Relaxed structures: MgMoN2

In MgMoN2, one N atom in 16 was replaced by Ge or Se. All runs used one cell of 32 atoms, in which the atoms and the lattice relaxed.

MgMoN2 (P63/mmc), relaxed in r2SCAN+SOC:
{"group": "P6_3/mmc", "cell": {"a": 2.909, "c": 10.526}, "sites": [["Mg", "2a", 0, 0, 0], ["Mo", "2c", "1/3", "2/3", 0.25], ["N", "4f", "1/3", "2/3", 0.6275]]}

Ge substituting for N in MgMoN2 (P63/mmc), 1 in 16, relaxed in r2SCAN:
{"group": "P3m1", "cell": {"a": 5.914, "c": 10.756}, "sites": [["Ge", "1a", 0, 0, 0.6202], ["Mg", "1b", "1/3", "2/3", 0.5117], ["Mg", "1b", "1/3", "2/3", 0.9999], ["Mg", "3d", 0.3332, 0.1666, 0.9996], ["Mg", "3d", 0.3554, 0.1777, 0.4839], ["Mo", "1a", 0, 0, 0.2464], ["Mo", "1c", "2/3", "1/3", 0.7537], ["Mo", "3d", 0.0029, 0.5015, 0.2455], ["Mo", "3d", 0.1733, 0.3466, 0.7631], ["N", "1a", 0, 0, 0.879], ["N", "1c", "2/3", "1/3", 0.128], ["N", "1c", "2/3", "1/3", 0.3644], ["N", "3d", 0.1672, 0.3343, 0.1272], ["N", "3d", 0.1692, 0.3384, 0.365], ["N", "3d", 0.5002, 0.0004, 0.636], ["N", "3d", 0.5038, 0.0076, 0.8785]]}

Ge substituting for N in MgMoN2 (P63/mmc), 1 in 16, relaxed in PBEsol:
{"group": "P3m1", "cell": {"a": 5.888, "c": 10.749}, "sites": [["Ge", "1a", 0, 0, 0.6197], ["Mg", "1b", "1/3", "2/3", 0.5126], ["Mg", "1b", "1/3", "2/3", 0.9997], ["Mg", "3d", 0.333, 0.1665, 0.9997], ["Mg", "3d", 0.3557, 0.1778, 0.4835], ["Mo", "1a", 0, 0, 0.2463], ["Mo", "1c", "2/3", "1/3", 0.7542], ["Mo", "3d", 0.0028, 0.5014, 0.2452], ["Mo", "3d", 0.1732, 0.3464, 0.7636], ["N", "1a", 0, 0, 0.878], ["N", "1c", "2/3", "1/3", 0.1285], ["N", "1c", "2/3", "1/3", 0.3627], ["N", "3d", 0.167, 0.334, 0.1278], ["N", "3d", 0.1692, 0.3385, 0.364], ["N", "3d", 0.5002, 0.0005, 0.6374], ["N", "3d", 0.5039, 0.0079, 0.8782]]}

Ge substituting for N in MgMoN2 (P63/mmc), 1 in 16, relaxed in r2SCAN+SOC:
{"group": "P3m1", "cell": {"a": 5.913, "c": 10.758}, "sites": [["Ge", "1a", 0, 0, 0.6202], ["Mg", "1b", "1/3", "2/3", 0.5116], ["Mg", "1b", "1/3", "2/3", 0], ["Mg", "3d", 0.3332, 0.1666, 0.9997], ["Mg", "3d", 0.3553, 0.1777, 0.4838], ["Mo", "1a", 0, 0, 0.2464], ["Mo", "1c", "2/3", "1/3", 0.7537], ["Mo", "3d", 0.0029, 0.5014, 0.2455], ["Mo", "3d", 0.1733, 0.3466, 0.7631], ["N", "1a", 0, 0, 0.8791], ["N", "1c", "2/3", "1/3", 0.128], ["N", "1c", "2/3", "1/3", 0.3644], ["N", "3d", 0.1671, 0.3343, 0.1272], ["N", "3d", 0.1692, 0.3384, 0.365], ["N", "3d", 0.5002, 0.0004, 0.636], ["N", "3d", 0.5038, 0.0076, 0.8786]]}

Ge substituting for N in MgMoN2 (P63/mmc), 1 in 16, relaxed in HSE06:
{"group": "P3m1", "cell": {"a": 5.877, "c": 10.73}, "sites": [["Ge", "1a", 0, 0, 0.6206], ["Mg", "1b", "1/3", "2/3", 0.5124], ["Mg", "1b", "1/3", "2/3", 0.9999], ["Mg", "3d", 0.3331, 0.1666, 0.9998], ["Mg", "3d", 0.3551, 0.1775, 0.483], ["Mo", "1a", 0, 0, 0.2463], ["Mo", "1c", "2/3", "1/3", 0.7542], ["Mo", "3d", 0.0029, 0.5014, 0.2453], ["Mo", "3d", 0.1733, 0.3466, 0.7636], ["N", "1a", 0, 0, 0.8781], ["N", "1c", "2/3", "1/3", 0.1288], ["N", "1c", "2/3", "1/3", 0.3632], ["N", "3d", 0, 0.5, 0.6376], ["N", "3d", 0.1672, 0.3344, 0.128], ["N", "3d", 0.1693, 0.3386, 0.3639], ["N", "3d", 0.5042, 0.0083, 0.8777]]}

Se substituting for N in MgMoN2 (P63/mmc), 1 in 16, relaxed in r2SCAN:
{"group": "P3m1", "cell": {"a": 5.91, "c": 10.776}, "sites": [["Mg", "1b", "1/3", "2/3", 0.0049], ["Mg", "1b", "1/3", "2/3", 0.5066], ["Mg", "3d", 0.3325, 0.1663, 0.0025], ["Mg", "3d", 0.3586, 0.1793, 0.4792], ["Mo", "1a", 0, 0, 0.2476], ["Mo", "1c", "2/3", "1/3", 0.7546], ["Mo", "3d", 0.0031, 0.5015, 0.2456], ["Mo", "3d", 0.175, 0.35, 0.763], ["N", "1a", 0, 0, 0.8787], ["N", "1c", "2/3", "1/3", 0.1272], ["N", "1c", "2/3", "1/3", 0.3628], ["N", "3d", 0.0007, 0.5003, 0.6356], ["N", "3d", 0.1667, 0.3333, 0.1278], ["N", "3d", 0.1688, 0.3375, 0.3671], ["N", "3d", 0.5014, 0.0027, 0.8798], ["Se", "1a", 0, 0, 0.6154]]}

Se substituting for N in MgMoN2 (P63/mmc), 1 in 16, relaxed in PBEsol:
{"group": "P3m1", "cell": {"a": 5.868, "c": 10.825}, "sites": [["Mg", "1b", "1/3", "2/3", 0.0037], ["Mg", "1b", "1/3", "2/3", 0.5094], ["Mg", "3d", 0.3326, 0.1663, 0.0017], ["Mg", "3d", 0.3586, 0.1793, 0.479], ["Mo", "1a", 0, 0, 0.2468], ["Mo", "1c", "2/3", "1/3", 0.756], ["Mo", "3d", 0.0027, 0.5013, 0.2449], ["Mo", "3d", 0.1745, 0.3489, 0.7639], ["N", "1a", 0, 0, 0.8779], ["N", "1c", "2/3", "1/3", 0.1274], ["N", "1c", "2/3", "1/3", 0.3608], ["N", "3d", 0.0008, 0.5004, 0.6376], ["N", "3d", 0.1666, 0.3332, 0.1279], ["N", "3d", 0.1688, 0.3377, 0.3657], ["N", "3d", 0.5016, 0.0032, 0.8801], ["Se", "1a", 0, 0, 0.6157]]}

Se substituting for N in MgMoN2 (P63/mmc), 1 in 16, relaxed in r2SCAN+SOC:
{"group": "P3m1", "cell": {"a": 5.908, "c": 10.781}, "sites": [["Mg", "1b", "1/3", "2/3", 0.0048], ["Mg", "1b", "1/3", "2/3", 0.5068], ["Mg", "3d", 0.3325, 0.1663, 0.0024], ["Mg", "3d", 0.3586, 0.1793, 0.4793], ["Mo", "1a", 0, 0, 0.2476], ["Mo", "1c", "2/3", "1/3", 0.7547], ["Mo", "3d", 0.003, 0.5015, 0.2456], ["Mo", "3d", 0.175, 0.35, 0.7631], ["N", "1a", 0, 0, 0.8787], ["N", "1c", "2/3", "1/3", 0.1272], ["N", "1c", "2/3", "1/3", 0.3628], ["N", "3d", 0.0007, 0.5003, 0.6357], ["N", "3d", 0.1667, 0.3333, 0.1278], ["N", "3d", 0.1688, 0.3375, 0.3671], ["N", "3d", 0.5014, 0.0027, 0.8799], ["Se", "1a", 0, 0, 0.6154]]}

Se substituting for N in MgMoN2 (P63/mmc), 1 in 16, relaxed in HSE06:
{"group": "P3m1", "cell": {"a": 5.874, "c": 10.742}, "sites": [["Mg", "1b", "1/3", "2/3", 0.0046], ["Mg", "1b", "1/3", "2/3", 0.5073], ["Mg", "3d", 0.3324, 0.1662, 0.0022], ["Mg", "3d", 0.3585, 0.1793, 0.4789], ["Mo", "1a", 0, 0, 0.2476], ["Mo", "1c", "2/3", "1/3", 0.7549], ["Mo", "3d", 0.003, 0.5015, 0.2455], ["Mo", "3d", 0.1751, 0.3502, 0.7631], ["N", "1a", 0, 0, 0.8776], ["N", "1c", "2/3", "1/3", 0.1283], ["N", "1c", "2/3", "1/3", 0.3617], ["N", "3d", 0.0009, 0.5005, 0.637], ["N", "3d", 0.1666, 0.3333, 0.1289], ["N", "3d", 0.1689, 0.3377, 0.366], ["N", "3d", 0.5015, 0.0031, 0.879], ["Se", "1a", 0, 0, 0.6159]]}
